Computed properties of CoIrSi4 (P4/mmm)

CoIrSi4 was built from CoNiSi4 (P4/mmm; itself made from NiSi2 by substitution) by replacing Ni by Ir.

Method
The geometry is from PBE (VASP, 450 eV cutoff) under symmetry constraints. Values from the machine-learned potential MACE-MPA-0 follow a separate relaxation.

Computing times, on virtual CPUs of a shared server
Method | k-points | One run
PBE (VASP) | 11×11×8 | 82 s on 1 CPU
LAK (VASP) | 11×11×8 | 6 min on 2 CPUs
MACE-MPA-0 | n/a | under 1 s on 1 CPU
One run is the wall time to compute the 6-atom cell from scratch, at fixed geometry with those k-points, plus any analysis of its bands, orbitals and charges, which differs between methods.

The density of states is a broadened average over interpolated bands, and can be 20% or more from the value at the Fermi level itself. The properties listed below are for a state with no moment on Co.

Structure
The crystal is tetragonal (P4/mmm). Its primitive cell in JSON:
{"lattice_angstrom": [[3.8461, 0.0, 0.0], [0.0, 3.8461, 0.0], [0.0, 0.0, 5.7446]], "species": ["Si", "Si", "Si", "Si", "Co", "Ir"], "fractional": [[0.5, 0.0, 0.2719], [0.5, 0.0, 0.7281], [0.0, 0.5, 0.7281], [0.0, 0.5, 0.2719], [0.5, 0.5, 0.5], [0.0, 0.0, 0.0]]}

Properties
Property | Method and value
Formation energy (eV/atom) | PBE gives −0.474, MACE-MPA-0 gives −0.485
Volume per atom (Å³) | PBE gives 14.16, MACE-MPA-0 gives 14.20
Bulk modulus (GPa) | MACE-MPA-0 gives 165
Density of states at E_F (states/eV per atom) | PBE gives 0.35

It has no band gap in PBE.

Stability
At 0 K, MACE-MPA-0 finds it unstable, with imaginary vibration in a supercell of 48 atoms (down to 35i cm⁻¹).